Sc2Ir4SnGe (P4/mmm)

Sc2Ir4SnGe was modelled from ScIr2Sn (I4/mmm) by making a 1 + 1 superlattice of Sn and Ge (001) planes.

Method
Structure relaxed by r2SCAN in our DFT code. Also run on that structure: the hybrid HSE06 (our DFT code). Relaxed separately: PBEsol (our DFT code) and the machine-learned potential SevenNet-0.

Computing times, on virtual CPUs of a shared AMD EPYC server
Method | k-points | One run
r2SCAN (our DFT code) | 8×8×5 | 39 s on 1 CPU
PBEsol (our DFT code) | 8×8×5 | 29 s on 1 CPU
SCAN (GPAW) | 8×8×5 | not given
HSE06 (our DFT code) | 8×8×5 | 37 s on 6 CPUs
SevenNet-0 | n/a | under 1 s on 1 CPU
One run is the wall time to compute the 8-atom cell from scratch, at fixed geometry with those k-points, plus any analysis of its bands, orbitals and charges, which differs between methods.

HSE06 tends to make a metal's bands too wide and its moments too large, so a GGA is often nearer to measurement. The density of states is a broadened average over interpolated bands, and can be 20% or more from the value at the Fermi level itself.

Structure
data_Sc2Ir4SnGe
_symmetry_space_group_name_H-M 'P4/mmm'
_symmetry_Int_Tables_number 123
_cell_length_a 4.222
_cell_length_b 4.222
_cell_length_c 7.106
_cell_angle_alpha 90
_cell_angle_beta 90
_cell_angle_gamma 90
loop_
_atom_site_label
_atom_site_fract_x
_atom_site_fract_y
_atom_site_fract_z
Sc1 0 0 0
Sc2 0.5 0.5 0.5
Ge1 0.5 0.5 0
Sn1 0 0 0.5
Ir1 0 0.5 0.2387

Properties
Property | Method and value
Formation energy (eV/atom) | r2SCAN gives −0.735, PBEsol gives −0.692, SevenNet-0 gives −0.711
Volume per atom (Å³) | r2SCAN gives 15.83, PBEsol gives 15.59, SevenNet-0 gives 16.13
Bulk modulus (GPa) | PBEsol gives 211
Density of states within 0.4 eV of E_F (states/eV per atom) | r2SCAN gives 0.23, HSE06 gives 0.19, PBEsol gives 0.26
Shear modulus (GPa) | PBEsol gives 94
Debye temperature from elasticity (K) | PBEsol gives 346

It has no band gap in r2SCAN, and the states at the Fermi level are mainly Ir d and Sc d. It has none in HSE06 either.

Stability
At 0 K, PBEsol finds no imaginary vibration at the zone centre, though SevenNet-0 finds it unstable against strain.